Relaxed structures: MgGd3AlS7

One point defect at a time was put into MgGd3AlS7: S vacancy (site 1 of 3); Gd vacancy. The perfect cell has 24 atoms. Its lattice was held, and the atoms relaxed.

MgGd3AlS7 (P63), spin-polarized, relaxed in HSE06:
{"group": "P6_3", "cell": {"a": 9.783, "c": 6.163}, "sites": [["Al", "2b", "1/3", "2/3", 0.579], ["Gd", "6c", 0.1504, 0.7706, 0.0017], ["Mg", "2a", 0, 0, 0.178], ["S", "2b", "1/3", "2/3", 0.2163], ["S", "6c", 0.0951, 0.5203, 0.7329], ["S", "6c", 0.1018, 0.8606, 0.4178]]}

MgGd3AlS7 (P63), spin-polarized, relaxed in HISS:
{"group": "P6_3", "cell": {"a": 9.772, "c": 6.157}, "sites": [["Al", "2b", "1/3", "2/3", 0.5784], ["Gd", "6c", 0.1494, 0.7695, 0.0025], ["Mg", "2a", 0, 0, 0.1779], ["S", "2b", "1/3", "2/3", 0.2171], ["S", "6c", 0.0961, 0.5204, 0.7325], ["S", "6c", 0.1012, 0.8607, 0.4174]]}

A neutral S vacancy (site 1 of 3) in MgGd3AlS7 (P63), 24-atom cell, spin-polarized, relaxed in PBEsol:
{"group": "P3", "cell": {"a": 9.645, "c": 6.082}, "sites": [["Al", "1b", "1/3", "2/3", 0.5145], ["Al", "1c", "2/3", "1/3", 0.0814], ["Gd", "3d", 0.1542, 0.7714, 0.0015], ["Gd", "3d", 0.3792, 0.1524, 0.506], ["Mg", "1a", 0, 0, 0.1845], ["Mg", "1a", 0, 0, 0.6844], ["S", "1c", "2/3", "1/3", 0.7148], ["S", "3d", 0.0988, 0.524, 0.7308], ["S", "3d", 0.1043, 0.8574, 0.4252], ["S", "3d", 0.245, 0.1059, 0.926], ["S", "3d", 0.5207, 0.433, 0.2342]]}

A neutral S vacancy (site 1 of 3) in MgGd3AlS7 (P63), 24-atom cell, spin-polarized, relaxed in r2SCAN:
{"group": "P3", "cell": {"a": 9.784, "c": 6.173}, "sites": [["Al", "1b", "1/3", "2/3", 0.5231], ["Al", "1c", "2/3", "1/3", 0.0836], ["Gd", "3d", 0.1514, 0.7681, 0.004], ["Gd", "3d", 0.3801, 0.1504, 0.509], ["Mg", "1a", 0, 0, 0.1791], ["Mg", "1a", 0, 0, 0.6789], ["S", "1c", "2/3", "1/3", 0.7218], ["S", "3d", 0.1019, 0.5234, 0.7346], ["S", "3d", 0.1031, 0.8606, 0.4183], ["S", "3d", 0.241, 0.1053, 0.9193], ["S", "3d", 0.5216, 0.4287, 0.2362]]}

A neutral S vacancy (site 1 of 3) in MgGd3AlS7 (P63), 24-atom cell, spin-polarized, relaxed in HSE06:
{"group": "P3", "cell": {"a": 9.783, "c": 6.163}, "sites": [["Al", "1b", "1/3", "2/3", 0.5212], ["Al", "1c", "2/3", "1/3", 0.0836], ["Gd", "3d", 0.1501, 0.7671, 0.0035], ["Gd", "3d", 0.38, 0.1491, 0.5089], ["Mg", "1a", 0, 0, 0.1796], ["Mg", "1a", 0, 0, 0.6792], ["S", "1c", "2/3", "1/3", 0.7213], ["S", "3d", 0.1025, 0.8599, 0.4183], ["S", "3d", 0.1027, 0.5225, 0.7349], ["S", "3d", 0.2408, 0.1047, 0.9195], ["S", "3d", 0.5206, 0.4271, 0.2369]]}

A neutral S vacancy (site 1 of 3) in MgGd3AlS7 (P63), 24-atom cell, spin-polarized, relaxed in HISS:
{"group": "P3", "cell": {"a": 9.772, "c": 6.157}, "sites": [["Al", "1b", "1/3", "2/3", 0.5223], ["Al", "1c", "2/3", "1/3", 0.0827], ["Gd", "3d", 0.1492, 0.7658, 0.0046], ["Gd", "3d", 0.38, 0.1479, 0.5094], ["Mg", "1a", 0, 0, 0.1793], ["Mg", "1a", 0, 0, 0.6792], ["S", "1c", "2/3", "1/3", 0.7218], ["S", "3d", 0.1018, 0.8601, 0.4179], ["S", "3d", 0.1034, 0.5223, 0.7344], ["S", "3d", 0.2402, 0.1042, 0.9191], ["S", "3d", 0.5206, 0.426, 0.2364]]}

A neutral Gd vacancy in MgGd3AlS7 (P63), 24-atom cell, spin-polarized, relaxed in PBEsol:
23
Lattice="0 0 6.0815 9.6452 0 0 -4.8226 8.353 0" pbc="T T T"
S 7.676 0.787 0.421
S 4.999 6.324 0.436
S 1.812 1.111 0.456
S -1.918 4.819 1.715
S 0.239 7.545 1.663
S 4.81 2.766 1.752
S 1.913 4.421 1.836
Mg -0.018 0.063 1.863
Al 0.048 5.483 2.62
Gd 6.769 1.319 3.013
Gd 2.516 1.87 3.04
Gd 5.066 5.197 3.021
S -0.202 2.032 3.372
S 3.135 7.192 3.505
S -3.005 7.464 3.492
S 4.587 0.736 4.645
S 6.654 3.652 4.646
S 3.135 4.002 4.729
S 0.026 5.479 4.848
Mg -0.021 0.228 5.026
Al 4.83 2.766 5.589
Gd 2.239 6.461 6.08
Gd -1.884 6.999 6.051

A neutral Gd vacancy in MgGd3AlS7 (P63), 24-atom cell, spin-polarized, relaxed in r2SCAN:
23
Lattice="0 0 6.1726 9.7838 0 0 -4.8919 8.473 0" pbc="T T T"
S 7.828 0.753 0.436
S 5.08 6.428 0.445
S 1.795 1.102 0.474
S 4.879 2.812 1.727
S 0.273 7.668 1.681
S -1.93 5.093 1.832
Mg 9.764 0.027 1.893
S 1.819 4.491 1.873
Al 0.072 5.679 2.731
Gd 6.839 1.301 3.032
Gd 2.552 1.897 3.057
Gd 5.157 5.228 3.087
S -0.195 1.963 3.431
S -3.041 7.528 3.519
S 3.201 7.265 3.553
S 4.628 0.786 4.701
S 6.712 3.629 4.699
S 3.211 4.03 4.773
S 0.038 5.585 4.934
Mg -0.034 0.213 5.119
Al 4.892 2.802 5.659
Gd -1.874 7.165 6.109
Gd 2.292 6.545 6.159
